Relaxed structures: MgCuZn

Biaxial strain was applied to MgCuZn in the (001) plane. Positive strain is tensile. The atoms and the rest of the lattice relaxed, so that the only stress is the imposed one.

MgCuZn (Imma), -1.6% biaxial strain in the (001) plane, relaxed in PBEsol (VASP):
{"group": "Imma", "cell": {"a": 4.914, "b": 4.959, "c": 7.107}, "sites": [["Cu", "4a", 0, 0, 0], ["Mg", "4e", 0, 0.25, 0.3731], ["Zn", "4d", 0.25, 0.25, 0.75]]}

MgCuZn (Imma), -0.8% biaxial strain in the (001) plane, relaxed in PBEsol (VASP):
{"group": "Imma", "cell": {"a": 4.954, "b": 4.999, "c": 7.066}, "sites": [["Cu", "4b", 0, 0, 0.5], ["Mg", "4e", 0, 0.25, 0.1274], ["Zn", "4d", 0.25, 0.25, 0.75]]}

MgCuZn (Imma), +0.8% biaxial strain in the (001) plane, relaxed in PBEsol (VASP):
{"group": "Imma", "cell": {"a": 5.034, "b": 5.08, "c": 6.981}, "sites": [["Cu", "4a", 0, 0, 0], ["Mg", "4e", 0, 0.25, 0.3714], ["Zn", "4d", 0.25, 0.25, 0.75]]}

MgCuZn (Imma), +1.6% biaxial strain in the (001) plane, relaxed in PBEsol (VASP):
{"group": "Imma", "cell": {"a": 5.074, "b": 5.12, "c": 6.942}, "sites": [["Cu", "4a", 0, 0, 0], ["Mg", "4e", 0, 0.25, 0.3709], ["Zn", "4d", 0.25, 0.25, 0.75]]}

MgCuZn (Imma), +1.6% biaxial strain in the (001) plane, other dimensions held, relaxed in PBEsol (VASP):
{"group": "Imma", "cell": {"a": 5.074, "b": 5.12, "c": 7.023}, "sites": [["Cu", "4a", 0, 0, 0], ["Mg", "4e", 0, 0.25, 0.3713], ["Zn", "4d", 0.25, 0.25, 0.75]]}
